Relaxed structures: HfTi3N4

In HfTi3N4, every Ti atom was replaced by V, Cr or Zr. Each began in the structure of HfTi3N4, and the atoms and the lattice relaxed within its symmetry.

HfV3N4 (Cmmm), spin-polarized, unstable to distortion according to a learned potential, relaxed in PBEsol (VASP):
{"group": "Cmmm", "cell": {"a": 5.904, "b": 8.405, "c": 2.983}, "sites": [["Hf", "2c", 0, 0.5, 0.5], ["N", "4g", 0.2374, 0, 0], ["N", "4j", 0, 0.2432, 0.5], ["V", "2d", 0, 0, 0.5], ["V", "4e", 0.25, 0.25, 0]]}

HfZr3N4 (Cmmm), relaxed in PBEsol (VASP):
{"group": "Cmmm", "cell": {"a": 6.424, "b": 9.077, "c": 3.208}, "sites": [["Hf", "2c", 0, 0.5, 0.5], ["N", "4g", 0.2426, 0.5, 0], ["N", "4j", 0, 0.2537, 0.5], ["Zr", "2d", 0, 0, 0.5], ["Zr", "4e", 0.25, 0.25, 0]]}

HfCr3N4 (Cmmm), held on the lattice of HfTi3N4, spin-polarized, relaxed in PBEsol (VASP):
{"group": "Cmmm", "cell": {"a": 6.054, "b": 8.58, "c": 3.039}, "sites": [["Cr", "2d", 0, 0, 0.5], ["Cr", "4e", 0.25, 0.25, 0], ["Hf", "2c", 0, 0.5, 0.5], ["N", "4g", 0.2379, 0, 0], ["N", "4j", 0, 0.2427, 0.5]]}
